Relaxed structures: V3Si

In V3Si, one Si atom in 8 was replaced by Ge or Sb. All runs used one cell of 32 atoms, in which the atoms and the lattice relaxed.

Ge substituting for Si in V3Si (Pm-3n), 1 in 8, relaxed in r2SCAN (VASP):
{"group": "Im-3", "cell": {"a": 9.379}, "sites": [["Ge", "2a", 0, 0, 0], ["Si", "6b", 0, 0, 0.5], ["Si", "8c", 0.25, 0.25, 0.25], ["V", "24g", 0, 0.126, 0.2534], ["V", "24g", 0, 0.3744, 0.2499]]}

Ge substituting for Si in V3Si (Pm-3n), 1 in 8, relaxed in PBEsol (VASP):
{"group": "Im-3", "cell": {"a": 9.317}, "sites": [["Ge", "2a", 0, 0, 0], ["Si", "6b", 0, 0, 0.5], ["Si", "8c", 0.25, 0.25, 0.25], ["V", "24g", 0, 0.1266, 0.2531], ["V", "24g", 0, 0.3737, 0.2499]]}

Sb substituting for Si in V3Si (Pm-3n), 1 in 8, relaxed in r2SCAN (VASP):
{"group": "Im-3", "cell": {"a": 9.427}, "sites": [["Sb", "2a", 0, 0, 0], ["Si", "6b", 0, 0, 0.5], ["Si", "8c", 0.25, 0.25, 0.25], ["V", "24g", 0, 0.1282, 0.2595], ["V", "24g", 0, 0.3749, 0.2494]]}

Sb substituting for Si in V3Si (Pm-3n), 1 in 8, relaxed in PBEsol (VASP):
{"group": "Im-3", "cell": {"a": 9.364}, "sites": [["Sb", "2a", 0, 0, 0], ["Si", "6b", 0, 0, 0.5], ["Si", "8c", 0.25, 0.25, 0.25], ["V", "24g", 0, 0.1288, 0.259], ["V", "24g", 0, 0.3742, 0.2495]]}
